Relaxed structures: Sn2S3Te

In Sn2S3Te, one Sn atom in 8 (next to 4 S and 2 Te) was replaced by Al or Ti. All runs used one cell of 24 atoms, in which the atoms and the lattice relaxed.

Al substituting for Sn (next to 4 S and 2 Te) in Sn2S3Te (Ima2), 1 in 8, relaxed in PBE (GPAW):
24
Lattice="0 0 7.6191 -0.082 7.3619 0 -10.9363 0.1092 0" pbc="T T T"
Sn -2.724 1.911 0.018
S -0.104 1.89 0.045
S -10.914 5.581 0.045
Sn -8.294 5.56 0.018
Te -5.661 1.909 0.264
Te -5.358 5.562 0.264
Al -0.041 3.681 1.639
Sn 0 0 1.792
S -2.625 0.097 1.895
S -2.464 3.708 1.857
S -8.554 3.763 1.857
S -8.393 7.374 1.895
S -5.363 1.896 3.774
Sn -2.668 1.925 3.787
Sn -8.35 5.546 3.787
S -5.655 5.575 3.774
Te -10.745 2.083 4.011
Te -0.273 5.389 4.011
Sn -5.468 0.055 5.563
Sn -5.509 3.736 5.552
S -2.881 0.113 5.685
S -2.913 3.714 5.677
S -8.106 3.757 5.677
S -8.137 7.358 5.685

Ti substituting for Sn (next to 4 S and 2 Te) in Sn2S3Te (Ima2), 1 in 8, relaxed in PBE (GPAW) (doubtful):
24
Lattice="0 0 7.5551 -0.0807 7.6494 0 -10.916 0.1084 0" pbc="T T T"
S -0.131 1.916 0.045
Sn -2.816 1.959 0.018
S -10.866 5.841 0.045
Sn -8.18 5.799 0.018
Te -5.723 1.958 0.209
Te -5.274 5.8 0.209
Ti -0.04 3.825 1.44
S -2.483 3.796 1.807
S -8.513 3.961 1.807
Sn 0 0 1.861
S -2.712 0.19 1.913
S -8.285 7.568 1.913
S -5.367 1.979 3.799
Sn -2.723 1.995 3.784
Sn -8.273 5.763 3.784
S -5.63 5.779 3.799
Te -10.72 2.41 3.908
Te -0.277 5.347 3.908
Sn -5.458 0.054 5.571
S -2.831 0.166 5.633
Sn -5.498 3.879 5.591
S -8.165 7.592 5.633
S -2.887 3.795 5.651
S -8.11 3.963 5.651
